Relaxed structures: Li2NbBiO6

A uniaxial stress strained Li2NbBiO6 along [1-100]. Positive strain is tensile. The atoms and the rest of the lattice relaxed, so that the only stress is the imposed one.

Li2NbBiO6 (R3), -0.8% uniaxial strain along [1-100], relaxed in PBEsol (VASP):
10
Lattice="3.072 0.0181 -4.7744 -1.5201 -2.6685 -4.7544 -1.5193 2.7032 -4.7739" pbc="T T T"
Bi 0.035 0.044 -12.259
Li 0.015 0.02 -9.141
O -0.194 -1.917 -8.302
O 1.772 0.816 -8.312
O -1.528 1.179 -8.303
O 1.707 -1.011 -6.032
O -1.718 -0.935 -6.019
O 0.066 2.052 -6.031
Li 0.009 0.002 -5.056
Nb -0.002 0.014 -2.061

Li2NbBiO6 (R3), -1.6% uniaxial strain along [1-100], relaxed in PBEsol (VASP):
10
Lattice="3.0566 0.0386 -4.7863 -1.4992 -2.6634 -4.7469 -1.4964 2.7357 -4.7877" pbc="T T T"
Bi 0.067 0.092 -12.274
Li 0.03 0.041 -9.155
O -0.18 -1.901 -8.307
O 1.766 0.853 -8.329
O -1.492 1.215 -8.311
O 1.699 -0.978 -6.044
O -1.684 -0.906 -6.018
O 0.085 2.107 -6.044
Li 0.02 0.003 -5.058
Nb -0.006 0.03 -2.064

Li2NbBiO6 (R3), -2.4% uniaxial strain along [1-100], relaxed in PBEsol (VASP):
10
Lattice="3.0409 0.0595 -4.7989 -1.479 -2.659 -4.7405 -1.4736 2.7685 -4.8028" pbc="T T T"
Bi 0.097 0.141 -12.293
Li 0.045 0.062 -9.169
O -0.168 -1.886 -8.315
O 1.76 0.891 -8.347
O -1.457 1.25 -8.321
O 1.69 -0.944 -6.058
O 0.102 2.163 -6.06
O -1.65 -0.879 -6.02
Li 0.032 0.002 -5.06
Nb -0.01 0.045 -2.069

Li2NbBiO6 (R3), -2.4% uniaxial strain along [1-100], other dimensions held, relaxed in PBEsol (VASP):
10
Lattice="3.0122 0 -4.7634 -1.5061 -2.6728 -4.7634 -1.5061 2.6728 -4.7634" pbc="T T T"
Bi 0.014 -0.004 -12.257
Li 0 -0.004 -9.153
O -0.211 -1.921 -8.308
O 1.709 0.774 -8.296
O -1.496 1.148 -8.294
O 1.641 -1.038 -6.017
O -1.691 -0.948 -6.014
O 0.052 1.998 -6.009
Li -0.001 -0.012 -5.052
Nb -0.017 0.007 -2.05
